Relaxed structures: MnFe5Sn2Ge2

A uniaxial stress strained MnFe5Sn2Ge2 along [100]. Positive strain is tensile. Indices refer to the conventional cell of the ordered crystal (Cm). On the hexagonal axes of the simpler crystal in which Mn and Fe aren't told apart, [100] is of the type <10-10>. The atoms and the rest of the lattice relaxed, so that the only stress is the imposed one.

MnFe5Sn2Ge2 (Cm), +1% uniaxial strain along [100], spin-polarized, relaxed in PBE:
{"group": "Cm", "cell": {"a": 9.081, "b": 5.147, "c": 7.079, "beta": 115.07}, "sites": [["Fe", "2a", 0.1065, 0.5, 0.3436], ["Fe", "4b", 0.1396, 0.2518, 0.6715], ["Fe", "4b", 0.3664, 0.2378, 0.3359], ["Ge", "2a", 0.3327, 0, 0.9952], ["Ge", "2a", 0.3869, 0.5, 0.6569], ["Mn", "2a", 0.3903, 0, 0.671], ["Sn", "2a", 0.1035, 0, 0.3102], ["Sn", "2a", 0.168, 0.5, 0.0084]]}

MnFe5Sn2Ge2 (Cm), +2% uniaxial strain along [100], spin-polarized, relaxed in PBE:
{"group": "Cm", "cell": {"a": 9.171, "b": 5.132, "c": 7.087, "beta": 115.44}, "sites": [["Fe", "2a", 0.1063, 0.5, 0.343], ["Fe", "4b", 0.1388, 0.2516, 0.671], ["Fe", "4b", 0.3676, 0.2381, 0.3365], ["Ge", "2a", 0.333, 0, 0.9954], ["Ge", "2a", 0.3862, 0.5, 0.6572], ["Mn", "2a", 0.3898, 0, 0.6714], ["Sn", "2a", 0.1044, 0, 0.3095], ["Sn", "2a", 0.1677, 0.5, 0.0086]]}

MnFe5Sn2Ge2 (Cm), +3% uniaxial strain along [100], spin-polarized, relaxed in PBE:
{"group": "Cm", "cell": {"a": 9.261, "b": 5.119, "c": 7.092, "beta": 115.79}, "sites": [["Fe", "2a", 0.1059, 0.5, 0.3424], ["Fe", "4b", 0.1381, 0.2514, 0.6706], ["Fe", "4b", 0.3686, 0.2384, 0.337], ["Ge", "2a", 0.3332, 0, 0.9955], ["Ge", "2a", 0.3855, 0.5, 0.6574], ["Mn", "2a", 0.3894, 0, 0.6719], ["Sn", "2a", 0.1052, 0, 0.3089], ["Sn", "2a", 0.1673, 0.5, 0.0087]]}

MnFe5Sn2Ge2 (Cm), +3% uniaxial strain along [100], other dimensions held, spin-polarized, relaxed in PBE:
{"group": "Cm", "cell": {"a": 9.261, "b": 5.164, "c": 7.112, "beta": 115.38}, "sites": [["Fe", "2a", 0.1054, 0.5, 0.3431], ["Fe", "4b", 0.1383, 0.2521, 0.671], ["Fe", "4b", 0.3681, 0.2372, 0.3359], ["Ge", "2a", 0.3326, 0, 0.9946], ["Ge", "2a", 0.3851, 0.5, 0.6545], ["Mn", "2a", 0.3903, 0, 0.6722], ["Sn", "2a", 0.106, 0, 0.3127], ["Sn", "2a", 0.1678, 0.5, 0.0092]]}
